LuYCo8C8 (P-4m2)

The starting structure is that of LuYRh8B8 (P-4m2), with Rh replaced by Co, and B replaced by C.

Method
VASP relaxed the atoms and the lattice in PBE, with PBE PAW potentials (C, Co, Y_sv, Lu_3), a 520 eV cutoff, Gaussian smearing of 0.1 eV and 6×6×4 k-points along the computed cell's own vectors. The spins are collinear and spin–orbit coupling is left out, so no moment has an orbital part. An atom's moment is the part within a sphere round it, so the atoms' moments needn't add up to the cell's.

Computing times, on virtual CPUs of a shared Intel Xeon server
Method | k-points | Work | Runs | Total CPU time
PBE (VASP) | 6×6×4 | 1 cell of 18 atoms, relaxed | 5 | 84 min
A total includes any relaxation, mostly from another method's geometry, and further runs for band edges, spin states, other properties or references, whose cells and meshes can differ.

The PBE formation energy is against the pure elements, each relaxed by the same method, and has no fitted corrections. In a test on known compounds, such values lay typically 0.05 eV per atom from measured enthalpies, and over 0.18 in one case of ten.

Structure
The crystal is tetragonal, P-4m2 (No. 115), with a = 4.809 Å, c = 7.080 Å. These and the sites are of the conventional cell, and the computed one has 18 atoms.

Element | Site | Position | Spin moment in PBE (μB)
C | 4j | 0.3484, 0, 0.1449 | 0.00
C | 4k | 0.1512, 1/2, 0.3534 | 0.00
Co | 4j | 0, 0.2489, 0.1428 | 0.00
Co | 4k | 1/2, 0.2535, 0.3527 | 0.00
Y | 1d | 0, 0, 1/2 | 0.00
Lu | 1b | 1/2, 1/2, 0 | 0.00

Results
Net spin moment of the 18-atom cell: PBE gives 0.00 μB
Formation energy: PBE gives 0.138 eV/atom
Volume: PBE gives 9.10 Å³ per atom

In PBE the state given has no atom with a moment of 0.1 μB or more, and no gap or one of under 0.1 eV. Its spins started with sizes of 2.5 μB on Co. The crystal was first relaxed from a start with parallel spins, and two other patterns of signs were then tried at that geometry. Both ended with much the same moments as the first. An order that wasn't tried may lie lower. The relaxation kept the symmetry of the atoms and their starting spins. Any distortions of under 0.02 Å were then averaged out.

As the formation energy is positive, the crystal is unstable against its elements in this method.